Relaxed structures: TiIr

Films of TiIr with (010) faces were cut to different thicknesses. Each has the bulk's composition, and bare surfaces. Indices refer to the conventional cell of the ordered crystal (Cmcm). On the tetragonal axes of the simpler crystal in which Ti and Ir aren't told apart, (010) is of the type {110}. The in-plane lattice was held at the bulk's, and all atoms relaxed.

TiIr (Cmcm), relaxed in PBEsol:
{"group": "Cmcm", "cell": {"a": 6.863, "b": 8.159, "c": 4.169}, "sites": [["Ir", "8g", 0.2306, 0.3757, 0.75], ["Ti", "4c", 0, 0.1104, 0.75], ["Ti", "4c", 0, 0.3585, 0.25]]}

The (010) surface of TiIr (Cmcm), 4.1 Å film, relaxed in r2SCAN:
8
Lattice="4.2067 0 0 0 6.8967 0 0 0 15.308" pbc="T T F"
Ti 3.155 0 6.589
Ti 3.155 3.448 6.589
Ir 1.052 1.724 6.771
Ir 1.052 5.173 6.771
Ir 3.155 1.724 8.537
Ir 3.155 5.173 8.537
Ti 1.052 0 8.719
Ti 1.052 3.448 8.719

The (010) surface of TiIr (Cmcm), 4.1 Å film, relaxed in PBEsol:
8
Lattice="4.1691 0 0 0 6.863 0 0 0 15.308" pbc="T T F"
Ti 3.127 0 6.587
Ti 3.127 3.431 6.587
Ir 1.042 1.716 6.777
Ir 1.042 5.147 6.777
Ir 3.127 1.716 8.531
Ir 3.127 5.147 8.531
Ti 1.042 0 8.721
Ti 1.042 3.431 8.721

The (010) surface of TiIr (Cmcm), 8.2 Å film, relaxed in r2SCAN:
16
Lattice="4.2067 0 0 0 6.8967 0 0 0 19.3872" pbc="T T F"
Ti 3.155 0 6.424
Ti 3.155 3.448 6.424
Ir 1.052 1.724 6.741
Ir 1.052 5.173 6.741
Ti 1.052 0 8.615
Ti 1.052 3.448 8.615
Ir 3.155 1.724 8.668
Ir 3.155 5.173 8.668
Ir 1.052 1.724 10.719
Ir 1.052 5.173 10.719
Ti 3.155 0 10.772
Ti 3.155 3.448 10.772
Ir 3.155 1.724 12.646
Ir 3.155 5.173 12.646
Ti 1.052 0 12.963
Ti 1.052 3.448 12.963

The (010) surface of TiIr (Cmcm), 8.2 Å film, relaxed in PBEsol:
16
Lattice="4.1691 0 0 0 6.863 0 0 0 19.3872" pbc="T T F"
Ti 3.127 0 6.453
Ti 3.127 3.431 6.453
Ir 1.042 1.716 6.749
Ir 1.042 5.147 6.749
Ti 1.042 0 8.625
Ti 1.042 3.431 8.625
Ir 3.127 1.716 8.669
Ir 3.127 5.147 8.669
Ir 1.042 1.716 10.719
Ir 1.042 5.147 10.719
Ti 3.127 0 10.762
Ti 3.127 3.431 10.762
Ir 3.127 1.716 12.639
Ir 3.127 5.147 12.639
Ti 1.042 0 12.935
Ti 1.042 3.431 12.935

The (010) surface of TiIr (Cmcm), 12.2 Å film, relaxed in r2SCAN:
24
Lattice="4.2067 0 0 0 6.8967 0 0 0 23.4665" pbc="T T F"
Ti 3.155 0 6.42
Ti 3.155 3.448 6.364
Ir 1.052 1.681 6.723
Ir 1.052 5.215 6.723
Ti 1.052 3.448 8.512
Ti 1.052 0 8.673
Ir 3.155 1.73 8.663
Ir 3.155 5.166 8.663
Ti 3.155 3.448 10.641
Ir 1.052 1.838 10.714
Ir 1.052 5.058 10.714
Ti 3.155 0 10.754
Ti 1.052 0 12.712
Ir 3.155 1.838 12.752
Ti 1.052 3.448 12.825
Ir 3.155 5.058 12.752
Ti 3.155 0 14.794
Ir 1.052 1.73 14.804
Ir 1.052 5.166 14.804
Ti 3.155 3.448 14.954
Ir 3.155 1.681 16.744
Ir 3.155 5.215 16.744
Ti 1.052 0 17.047
Ti 1.052 3.448 17.103

The (010) surface of TiIr (Cmcm), 12.2 Å film, relaxed in PBEsol:
24
Lattice="4.1691 0 0 0 6.863 0 0 0 23.4665" pbc="T T F"
Ti 3.127 3.431 6.419
Ti 3.127 0 6.485
Ir 1.042 1.672 6.746
Ir 1.042 5.191 6.746
Ti 1.042 3.431 8.541
Ti 1.042 0 8.718
Ir 3.127 1.725 8.669
Ir 3.127 5.138 8.669
Ir 1.042 1.828 10.715
Ti 3.127 3.431 10.651
Ir 1.042 5.035 10.715
Ti 3.127 0 10.771
Ti 1.042 0 12.696
Ir 3.127 1.828 12.752
Ti 1.042 3.431 12.815
Ir 3.127 5.035 12.752
Ti 3.127 0 14.748
Ir 1.042 1.725 14.798
Ir 1.042 5.138 14.798
Ti 3.127 3.431 14.925
Ir 3.127 1.672 16.72
Ir 3.127 5.191 16.72
Ti 1.042 0 16.982
Ti 1.042 3.431 17.047
